Relaxed structures: LiHS

A uniaxial stress strained LiHS along [010]. Positive strain is tensile. The atoms and the rest of the lattice relaxed, so that the only stress is the imposed one.

LiHS (Pmc21), -1% uniaxial strain along [010], relaxed in PBEsol (VASP):
{"group": "Pmc2_1", "cell": {"a": 6.13, "b": 3.824, "c": 7.719}, "sites": [["H", "2a", 0, 0.0003, 0.938], ["H", "2b", 0.5, 0.1086, 0.0008], ["Li", "4c", 0.2507, 0.4962, 0.747], ["S", "2a", 0, 0.0042, 0.262], ["S", "2b", 0.5, 0.4639, 0.9979]]}

LiHS (Pmc21), -1% uniaxial strain along [010], relaxed in PBE+D3(BJ) (GPAW):
{"group": "Pmc2_1", "cell": {"a": 6.079, "b": 3.801, "c": 7.667}, "sites": [["H", "2a", 0, 0.0013, 0.4395], ["H", "2b", 0.5, 0.1018, 0.0017], ["Li", "4c", 0.2508, 0.4938, 0.7458], ["S", "2a", 0, 0.0067, 0.2628], ["S", "2b", 0.5, 0.4583, 0.997]]}

LiHS (Pmc21), -2% uniaxial strain along [010], relaxed in PBEsol (VASP):
{"group": "Pmc2_1", "cell": {"a": 6.156, "b": 3.786, "c": 7.716}, "sites": [["H", "2a", 0, 0.0022, 0.4377], ["H", "2b", 0.5, 0.1043, 0.0029], ["Li", "4c", 0.2513, 0.4933, 0.7464], ["S", "2a", 0, 0.0071, 0.2617], ["S", "2b", 0.5, 0.4631, 0.9974]]}

LiHS (Pmc21), -2% uniaxial strain along [010], relaxed in PBE+D3(BJ) (GPAW):
{"group": "Pmc2_1", "cell": {"a": 6.106, "b": 3.763, "c": 7.661}, "sites": [["H", "2a", 0, 0.0038, 0.4395], ["H", "2b", 0.5, 0.0971, 0.0037], ["Li", "4c", 0.2515, 0.4907, 0.7452], ["S", "2a", 0, 0.0097, 0.2626], ["S", "2b", 0.5, 0.457, 0.9964]]}

LiHS (Pmc21), -3% uniaxial strain along [010], relaxed in PBEsol (VASP):
{"group": "Pmc2_1", "cell": {"a": 6.182, "b": 3.747, "c": 7.712}, "sites": [["H", "2a", 0, 0.0021, 0.438], ["H", "2b", 0.5, 0.0995, 0.003], ["Li", "4c", 0.252, 0.4934, 0.7463], ["S", "2a", 0, 0.007, 0.2618], ["S", "2b", 0.5, 0.4621, 0.9973]]}

LiHS (Pmc21), -3% uniaxial strain along [010], relaxed in PBE+D3(BJ) (GPAW):
{"group": "Pmc2_1", "cell": {"a": 6.133, "b": 3.724, "c": 7.654}, "sites": [["H", "2a", 0, 0.004, 0.4398], ["H", "2b", 0.5, 0.0921, 0.0041], ["Li", "4c", 0.2522, 0.4902, 0.7449], ["S", "2a", 0, 0.0103, 0.2627], ["S", "2b", 0.5, 0.4557, 0.9961]]}

LiHS (Pmc21), -3% uniaxial strain along [010], other dimensions held, relaxed in PBEsol (VASP):
{"group": "Pmc2_1", "cell": {"a": 6.106, "b": 3.747, "c": 7.722}, "sites": [["H", "2a", 0, 0.0018, 0.438], ["H", "2b", 0.5, 0.0992, 0.0027], ["Li", "4c", 0.2522, 0.4934, 0.7462], ["S", "2a", 0, 0.007, 0.2621], ["S", "2b", 0.5, 0.4617, 0.9973]]}

LiHS (Pmc21), -3% uniaxial strain along [010], other dimensions held, relaxed in PBE+D3(BJ) (GPAW):
{"group": "Pmc2_1", "cell": {"a": 6.053, "b": 3.724, "c": 7.673}, "sites": [["H", "2a", 0, 0.0038, 0.4397], ["H", "2b", 0.5, 0.0924, 0.004], ["Li", "4c", 0.2525, 0.4902, 0.7448], ["S", "2a", 0, 0.0103, 0.2631], ["S", "2b", 0.5, 0.456, 0.9962]]}
